Relaxed structures: MgSiAs2

One point defect at a time was put into MgSiAs2: Mg-on-Si antisite; As vacancy; Si interstitial. The perfect cell has 32 atoms. Its lattice was held, and the atoms relaxed.

A neutral Mg-on-Si antisite in MgSiAs2 (I-42d), 32-atom cell, spin-polarized, relaxed in r2SCAN (VASP):
{"group": "I-4", "cell": {"a": 8.36, "c": 21.399}, "sites": [["As", "8g", 0.0134, 0.7405, 0.6929], ["As", "8g", 0.0177, 0.2314, 0.4376], ["As", "8g", 0.0205, 0.2475, 0.9299], ["As", "8g", 0.0216, 0.7263, 0.1854], ["Mg", "2a", 0, 0, 0], ["Mg", "4e", 0, 0, 0.241], ["Mg", "4f", 0, 0.5, 0.5013], ["Mg", "8g", 0.2478, 0.7522, 0.3735], ["Si", "2b", 0, 0, 0.5], ["Si", "2c", 0, 0.5, 0.25], ["Si", "2d", 0, 0.5, 0.75], ["Si", "8g", 0.2393, 0.7534, 0.6272]]}

A neutral Mg-on-Si antisite in MgSiAs2 (I-42d), 32-atom cell, spin-polarized, relaxed in PBEsol (VASP) (doubtful):
{"group": "I-4", "cell": {"a": 8.394, "c": 21.235}, "sites": [["As", "8g", 0.0155, 0.7432, 0.6947], ["As", "8g", 0.0171, 0.2314, 0.4378], ["As", "8g", 0.0194, 0.2469, 0.9292], ["As", "8g", 0.021, 0.7241, 0.1841], ["Mg", "2a", 0, 0, 0], ["Mg", "4e", 0, 0, 0.2371], ["Mg", "4f", 0, 0.5, 0.5013], ["Mg", "8g", 0.2438, 0.2472, 0.6274], ["Si", "2b", 0, 0, 0.5], ["Si", "2c", 0, 0.5, 0.25], ["Si", "2d", 0, 0.5, 0.75], ["Si", "8g", 0.2382, 0.7542, 0.6271]]}

A neutral As vacancy in MgSiAs2 (I-42d), 32-atom cell, spin-polarized, relaxed in r2SCAN (VASP):
{"group": "C2", "cell": {"a": 11.823, "b": 11.823, "c": 12.224, "beta": 118.92}, "sites": [["As", "2a", 0, 0.298, 0], ["As", "2a", 0, 0.7956, 0], ["As", "2b", 0, 0.0442, 0.5], ["As", "4c", 0.1334, 0.0642, 0.2452], ["As", "4c", 0.1361, 0.7999, 0.7398], ["As", "4c", 0.1446, 0.5598, 0.2548], ["As", "4c", 0.1448, 0.3218, 0.744], ["As", "4c", 0.2479, 0.0817, 0.9935], ["As", "4c", 0.2497, 0.3325, 0.5017], ["Mg", "4c", 0.0577, 0.1925, 0.3728], ["Mg", "4c", 0.0645, 0.4389, 0.8748], ["Mg", "4c", 0.0649, 0.9309, 0.8709], ["Mg", "4c", 0.0719, 0.6723, 0.3964], ["Si", "4c", 0.1845, 0.1855, 0.1229], ["Si", "4c", 0.1849, 0.4538, 0.6177], ["Si", "4c", 0.1851, 0.9336, 0.6229], ["Si", "4c", 0.1883, 0.6914, 0.1311]]}

A neutral As vacancy in MgSiAs2 (I-42d), 32-atom cell, spin-polarized, relaxed in PBEsol (VASP) (doubtful):
{"group": "C2", "cell": {"a": 11.871, "b": 11.871, "c": 12.164, "beta": 119.21}, "sites": [["As", "2a", 0, 0.301, 0], ["As", "2a", 0, 0.7979, 0], ["As", "2b", 0, 0.0447, 0.5], ["As", "4c", 0.1295, 0.7923, 0.7328], ["As", "4c", 0.1299, 0.0658, 0.2438], ["As", "4c", 0.1441, 0.3279, 0.7404], ["As", "4c", 0.1469, 0.56, 0.2569], ["As", "4c", 0.2444, 0.0839, 0.9886], ["As", "4c", 0.2456, 0.8326, 0.4949], ["Mg", "4c", 0.0577, 0.1959, 0.3737], ["Mg", "4c", 0.0651, 0.9275, 0.8663], ["Mg", "4c", 0.0656, 0.4426, 0.8757], ["Mg", "4c", 0.0793, 0.656, 0.4147], ["Si", "4c", 0.1832, 0.9316, 0.6232], ["Si", "4c", 0.1839, 0.1862, 0.1226], ["Si", "4c", 0.1862, 0.4593, 0.6134], ["Si", "4c", 0.1895, 0.6946, 0.1343]]}

A neutral Si interstitial in MgSiAs2 (I-42d), 32-atom cell, relaxed in r2SCAN (VASP):
33
Lattice="5.9113 5.9113 0 -5.9113 5.9113 0 0 -5.9113 10.6997" pbc="T T T"
Mg -0.015 5.901 0.028
Si -2.908 8.808 0.023
Mg 5.861 5.819 0.125
Si 2.756 8.799 0.247
As 1.723 4.439 1.239
As -1.779 1.42 1.418
As -1.621 7.387 1.373
As -4.321 4.416 1.572
Mg -0.064 3.065 2.462
Si 2.917 5.831 2.693
Si -2.94 5.971 2.702
Mg -0.029 8.81 2.856
As 1.585 1.594 3.82
As -1.425 4.68 3.982
As 4.5 4.751 3.989
As 1.488 7.103 4.067
Si 0.135 0.296 5.084
Mg -2.833 2.885 5.214
Mg 3.094 3.077 5.442
Si 0.049 5.84 5.41
As 1.454 -1.257 6.17
As -1.211 1.465 6.671
As 4.628 1.329 6.78
As 1.292 4.395 6.756
Si -0.577 -1.961 6.969
Mg -2.668 -0.304 7.989
Mg 2.809 -0.063 8.044
Si -0.017 2.952 8.042
Si -0.13 -3.423 8.602
As -1.521 4.214 9.346
As 1.415 1.681 9.403
As -4.227 1.371 9.507
As -1.509 -1.93 9.794

A neutral Si interstitial in MgSiAs2 (I-42d), 32-atom cell, relaxed in PBEsol (VASP):
33
Lattice="5.9355 5.9355 0 -5.9355 5.9355 0 0 -5.9355 10.6174" pbc="T T T"
Mg -0.014 5.97 0.019
Si -2.912 8.839 0.018
Mg 5.868 5.857 0.133
Si 2.759 8.835 0.256
As 1.732 4.47 1.193
As -1.804 1.422 1.427
As -1.624 7.432 1.386
As -4.349 4.441 1.57
Mg -0.105 3.131 2.373
Si 2.918 5.83 2.679
Si -2.965 6.005 2.689
Mg -0.023 8.854 2.876
As 1.556 1.632 3.743
As -1.437 4.717 3.966
As 4.509 4.765 3.988
As 1.496 7.121 4.036
Si 0.142 0.301 5.03
Mg -2.797 2.849 5.146
Mg 3.081 3.053 5.397
Si 0.047 5.879 5.387
As 1.468 -1.304 6.047
As -1.201 1.433 6.645
As 1.305 4.418 6.71
As 4.643 1.342 6.759
Si -0.594 -1.94 6.899
Mg -2.664 -0.337 7.973
Mg 2.788 -0.099 7.953
Si -0.017 2.97 7.978
Si -0.089 -3.42 8.532
As 1.44 1.7 9.31
As -1.53 4.239 9.267
As -4.227 1.354 9.442
As -1.466 -1.956 9.78
